Relaxed structures: MnAu5

Biaxial strain was applied to MnAu5 in the (100) plane. Positive strain is tensile. The atoms and the rest of the lattice relaxed, so that the only stress is the imposed one.

MnAu5 (Pmmn), -2.4% biaxial strain in the (100) plane, spin-polarized, relaxed in PBEsol (VASP):
{"group": "Pmmn", "origin": 2, "cell": {"a": 4.046, "b": 8.556, "c": 5.703}, "sites": [["Au", "2a", 0.25, 0.25, 0.6254], ["Au", "4e", 0.25, 0.5837, 0.1206], ["Au", "4e", 0.25, 0.5878, 0.6294], ["Mn", "2a", 0.25, 0.25, 0.1215]]}

MnAu5 (Pmmn), -1.2% biaxial strain in the (100) plane, spin-polarized, relaxed in PBEsol (VASP):
{"group": "Pmmn", "origin": 2, "cell": {"a": 3.961, "b": 8.662, "c": 5.773}, "sites": [["Au", "2a", 0.25, 0.25, 0.626], ["Au", "4e", 0.25, 0.5843, 0.1199], ["Au", "4e", 0.25, 0.5883, 0.6297], ["Mn", "2a", 0.25, 0.25, 0.1217]]}

MnAu5 (Pmmn), +1.2% biaxial strain in the (100) plane, spin-polarized, relaxed in PBEsol (VASP):
{"group": "Pmmn", "origin": 2, "cell": {"a": 3.808, "b": 8.872, "c": 5.913}, "sites": [["Au", "2a", 0.25, 0.25, 0.6268], ["Au", "4e", 0.25, 0.5856, 0.1183], ["Au", "4e", 0.25, 0.5889, 0.6306], ["Mn", "2a", 0.25, 0.25, 0.1226]]}

MnAu5 (Pmmn), +2.4% biaxial strain in the (100) plane, spin-polarized, relaxed in PBEsol (VASP):
{"group": "Pmmn", "origin": 2, "cell": {"a": 3.735, "b": 8.977, "c": 5.983}, "sites": [["Au", "2a", 0.25, 0.25, 0.6269], ["Au", "4e", 0.25, 0.5862, 0.1177], ["Au", "4e", 0.25, 0.5891, 0.6312], ["Mn", "2a", 0.25, 0.25, 0.1227]]}

MnAu5 (Pmmn), +2.4% biaxial strain in the (100) plane, other dimensions held, spin-polarized, relaxed in PBEsol (VASP):
{"group": "Pmmn", "origin": 2, "cell": {"a": 3.88, "b": 8.977, "c": 5.983}, "sites": [["Au", "2a", 0.25, 0.25, 0.6268], ["Au", "4e", 0.25, 0.5855, 0.1185], ["Au", "4e", 0.25, 0.5894, 0.6309], ["Mn", "2a", 0.25, 0.25, 0.1218]]}
